Relaxed structures: NiAg8

Films of NiAg8 with (110) faces were cut to different thicknesses. Each has the bulk's composition, and bare surfaces. Indices refer to the conventional cell of the ordered crystal (I4/mmm). On the cubic axes of the simpler crystal in which Ni and Ag aren't told apart, (110) is of the type {100}. The in-plane lattice was held at the bulk's, and all atoms relaxed.

The (110) surface of NiAg8 (I4/mmm), 6.0 Å film, relaxed in r2SCAN:
9
Lattice="4.0113 0 0 -2.0056 6.0811 0 0 0 16.951" pbc="T T F"
Ag 2.006 1.975 6.51
Ag 0 4.106 6.51
Ag 0 0 6.557
Ni 2.006 0 8.476
Ag 0 1.991 8.476
Ag 2.006 4.09 8.476
Ag 0 0 10.394
Ag 2.006 1.975 10.441
Ag 0 4.106 10.441

The (110) surface of NiAg8 (I4/mmm), 6.0 Å film, relaxed in PBEsol:
9
Lattice="3.9718 0 0 -1.9859 6.0094 0 0 0 16.951" pbc="T T F"
Ag 1.986 1.96 6.527
Ag 0 4.05 6.527
Ag 0 0 6.568
Ni 1.986 0 8.476
Ag 0 1.967 8.476
Ag 1.986 4.042 8.476
Ag 0 0 10.383
Ag 1.986 1.96 10.424
Ag 0 4.05 10.424

The (110) surface of NiAg8 (I4/mmm), 12.0 Å film, relaxed in r2SCAN:
18
Lattice="4.0113 0 0 -2.0056 6.0811 0 0 0 22.9598" pbc="T T F"
Ag 0 0 6.512
Ag 2.006 1.978 6.485
Ag 0 4.103 6.485
Ni 2.006 0 8.422
Ag 0 1.978 8.441
Ag 2.006 4.103 8.441
Ag 0 0 10.403
Ag 2.006 1.992 10.438
Ag 0 4.089 10.438
Ag 0 1.992 12.522
Ag 2.006 4.089 12.522
Ag 2.006 0 12.557
Ni 0 0 14.538
Ag 2.006 1.978 14.518
Ag 0 4.103 14.518
Ag 2.006 0 16.448
Ag 0 1.978 16.475
Ag 2.006 4.103 16.475

The (110) surface of NiAg8 (I4/mmm), 12.0 Å film, relaxed in PBEsol:
18
Lattice="3.9718 0 0 -1.9859 6.0094 0 0 0 22.9598" pbc="T T F"
Ag 1.986 1.96 6.539
Ag 0 4.049 6.539
Ag 0 0 6.564
Ni 1.986 0 8.458
Ag 0 1.958 8.478
Ag 1.986 4.051 8.478
Ag 0 0 10.422
Ag 1.986 1.972 10.453
Ag 0 4.037 10.453
Ag 1.986 0 12.537
Ag 0 1.972 12.507
Ag 1.986 4.037 12.507
Ni 0 0 14.501
Ag 1.986 1.958 14.482
Ag 0 4.051 14.482
Ag 1.986 0 16.396
Ag 0 1.96 16.42
Ag 1.986 4.049 16.42

The (110) surface of NiAg8 (I4/mmm), 18.0 Å film, relaxed in r2SCAN:
27
Lattice="4.0113 0 0 -2.0056 6.0811 0 0 0 28.9686" pbc="T T F"
Ag 2.006 1.98 6.447
Ag 0 4.101 6.447
Ag 0 0 6.474
Ni 2.006 0 8.379
Ag 0 1.977 8.406
Ag 2.006 4.104 8.406
Ag 0 0 10.37
Ag 2.006 1.991 10.403
Ag 0 4.09 10.403
Ag 2.006 0 12.523
Ag 0 1.996 12.49
Ag 2.006 4.085 12.49
Ni 0 0 14.484
Ag 2.006 1.973 14.484
Ag 0 4.108 14.484
Ag 2.006 0 16.446
Ag 0 1.996 16.479
Ag 2.006 4.085 16.479
Ag 0 0 18.599
Ag 2.006 1.991 18.565
Ag 0 4.09 18.565
Ni 2.006 0 20.589
Ag 0 1.977 20.563
Ag 2.006 4.104 20.563
Ag 0 0 22.494
Ag 2.006 1.98 22.522
Ag 0 4.101 22.522

The (110) surface of NiAg8 (I4/mmm), 18.0 Å film, relaxed in PBEsol:
27
Lattice="3.9718 0 0 -1.9859 6.0094 0 0 0 28.9686" pbc="T T F"
Ag 1.986 1.962 6.533
Ag 0 4.047 6.533
Ag 0 0 6.56
Ni 1.986 0 8.451
Ag 0 1.958 8.474
Ag 1.986 4.052 8.474
Ag 0 0 10.422
Ag 1.986 1.971 10.452
Ag 0 4.038 10.452
Ag 1.986 0 12.539
Ag 0 1.976 12.509
Ag 1.986 4.034 12.509
Ni 0 0 14.484
Ag 1.986 1.953 14.484
Ag 0 4.056 14.484
Ag 1.986 0 16.43
Ag 0 1.976 16.46
Ag 1.986 4.034 16.46
Ag 0 0 18.547
Ag 1.986 1.971 18.517
Ag 0 4.038 18.517
Ni 1.986 0 20.518
Ag 0 1.958 20.494
Ag 1.986 4.052 20.494
Ag 0 0 22.409
Ag 1.986 1.962 22.436
Ag 0 4.047 22.436
